Crystal record: Ni5CuSb2 (R-3m)

Ni5CuSb2 was built from Ni5CuSn2 (R-3m; itself made from Ni3Sn by substitution) by replacing Sn by Sb.

How was it computed?
Structure relaxed by r2SCAN in our DFT code. Also run on that structure: the hybrid HSE06 (our DFT code). Relaxed separately: PBEsol (our DFT code) and the machine-learned potential PET-OMat-S.

Computing times, on virtual CPUs of a shared AMD EPYC server
Method | k-points | One run
r2SCAN (our DFT code) | 11×11×11 | 2.4 min on 1 CPU
r2SCAN (VASP) | 11×11×11 | not given
PBEsol (our DFT code) | 11×11×11 | 88 s on 1 CPU
r2SCAN (our DFT code, second run) | 11×11×11 | 98 s on 1 CPU
HSE06 (our DFT code) | 9×9×9 | 1.7 min on 12 CPUs
PET-OMat-S | n/a | under 1 s on 1 CPU
One run is the wall time to compute the 8-atom cell from scratch, at fixed geometry with those k-points, plus any analysis of its bands, orbitals and charges, which differs between methods.

A machine-learned potential finds that this structure, once disturbed, distorts and gains at least 11 meV per atom. The properties listed below are for a state with no moment on Ni. HSE06 tends to make a metal's bands too wide and its moments too large, so a GGA is often nearer to measurement. The density of states is a broadened average over interpolated bands, and can be 20% or more from the value at the Fermi level itself.

What does the calculation predict?
Method | Formation energy (eV/atom) | Volume per atom (Å³) | Density of states at E_F (states/eV per atom) | Highest phonon at Γ (cm⁻¹)
r2SCAN | −0.061 | 12.80 | 0.54 | n/a
HSE06 | n/a | n/a | 0.37 | n/a
PBEsol | −0.124 | 12.66 | 0.56 | 231
PET-OMat-S | −0.091 | 13.14 | n/a | 218

It has no band gap in r2SCAN, and the states at the Fermi level are mainly Ni d. It has none in HSE06 either.

What is known of its stability?
At 0 K, PBEsol finds no imaginary vibration at the zone centre, though PET-OMat-S finds almost no stiffness against one strain.

Where are the atoms?
Trigonal, R-3m (No. 166, hexagonal axes), with a = 4.163 Å, c = 20.461 Å
Ni 3b (0, 0, 1/2), 6c (0, 0, 0.1238), 6c (0, 0, 0.3737)
Cu 3a (0, 0, 0)
Sb 6c (0, 0, 0.2479)